SrMgGa4 (P6/mmm)

The starting structure is a calculated one from the Alexandria database (agm003739993).

How was it computed?
VASP relaxed the cell in r2SCAN, with PBE PAW potentials (Mg, Ga_d, Sr_sv), a 450 eV cutoff, Gaussian smearing of 0.1 eV. A copy was also relaxed with PBEsol (GPAW) and the machine-learned potential SevenNet-0.

Computing times, on virtual CPUs of a shared Intel Xeon server
Method | k-points | One run
r2SCAN (VASP) | 9×9×5 | not given
r2SCAN (GPAW) | 9×9×5 | 2.6 min on 8 CPUs
PBEsol (GPAW) | 9×9×5 | 48 s on 2 CPUs
mBEEF (VASP) | 9×9×5 | not given
SevenNet-0 | n/a | under 1 s on 1 CPU
One run is the wall time to compute the 6-atom cell from scratch, at fixed geometry with those k-points, plus any analysis of its bands, orbitals and charges, which differs between methods.

The density of states is a broadened average over interpolated bands, and can be 20% or more from the value at the Fermi level itself.

Where are the atoms?
The crystal is hexagonal (P6/mmm). Its primitive cell in POSCAR format:
SrMgGa4
1.0
4.5229 0 0
-2.2615 3.917 0
0 0 7.2081
Mg Ga Sr
1 4 1
Direct
0 0 0.5
0.3333 0.6667 0.3034
0.6667 0.3333 0.6966
0.6667 0.3333 0.3034
0.3333 0.6667 0.6966
0 0 0

What does the calculation predict?
Formation energy (eV/atom): r2SCAN gives −0.360, PBEsol gives −0.344, SevenNet-0 gives −0.329
Volume per atom (Å³): r2SCAN gives 21.28, PBEsol gives 21.11, SevenNet-0 gives 22.01
Bulk modulus (GPa): PBEsol gives 47, SevenNet-0 gives 37
Density of states at E_F (states/eV per atom): r2SCAN gives 0.42, PBEsol gives 0.45
Highest phonon at Γ (cm⁻¹): PBEsol gives 211, SevenNet-0 gives 134

It has no band gap in r2SCAN.

What is known of its stability?
At 0 K, PBEsol finds no imaginary vibration at the zone centre, though SevenNet-0 finds it unstable, with imaginary vibration in a supercell of 48 atoms (down to 33i cm⁻¹).